Relaxed structures: Fe7Ru

One point defect at a time was put into Fe7Ru: Ru vacancy; Fe-on-Ru antisite; Fe vacancy (next to 8 Fe). The perfect cell has 32 atoms. Its lattice was held, and the atoms relaxed.

A neutral Ru vacancy in Fe7Ru (Im-3m), 32-atom cell, spin-polarized, relaxed in PBEsol (GPAW):
{"group": "Fm-3m", "cell": {"a": 11.393}, "sites": [["Fe", "24d", 0, 0.25, 0.25], ["Fe", "24e", 0, 0, 0.2518], ["Fe", "32f", 0.1197, 0.1197, 0.1197], ["Fe", "32f", 0.1259, 0.1259, 0.3741], ["Ru", "4b", 0, 0, 0.5], ["Ru", "8c", 0.25, 0.25, 0.25]]}

A neutral Fe-on-Ru antisite in Fe7Ru (Im-3m), 32-atom cell, spin-polarized, relaxed in PBEsol (GPAW):
{"group": "Fm-3m", "cell": {"a": 11.393}, "sites": [["Fe", "4a", 0, 0, 0], ["Fe", "24d", 0, 0.25, 0.25], ["Fe", "24e", 0, 0, 0.2496], ["Fe", "32f", 0.1235, 0.1235, 0.1235], ["Fe", "32f", 0.1253, 0.1253, 0.3747], ["Ru", "4b", 0, 0, 0.5], ["Ru", "8c", 0.25, 0.25, 0.25]]}

A neutral Fe vacancy (next to 8 Fe) in Fe7Ru (Im-3m), 32-atom cell, spin-polarized, relaxed in PBEsol (GPAW):
{"group": "I4/mmm", "cell": {"a": 8.056, "c": 11.393}, "sites": [["Fe", "2b", 0, 0, 0.5], ["Fe", "4d", 0, 0.5, 0.25], ["Fe", "8f", 0.25, 0.25, 0.25], ["Fe", "8h", 0.2489, 0.2489, 0.5], ["Fe", "16n", 0, 0.2439, 0.1215], ["Fe", "16n", 0, 0.2511, 0.3748], ["Ru", "4c", 0, 0.5, 0], ["Ru", "4e", 0, 0, 0.2511]]}
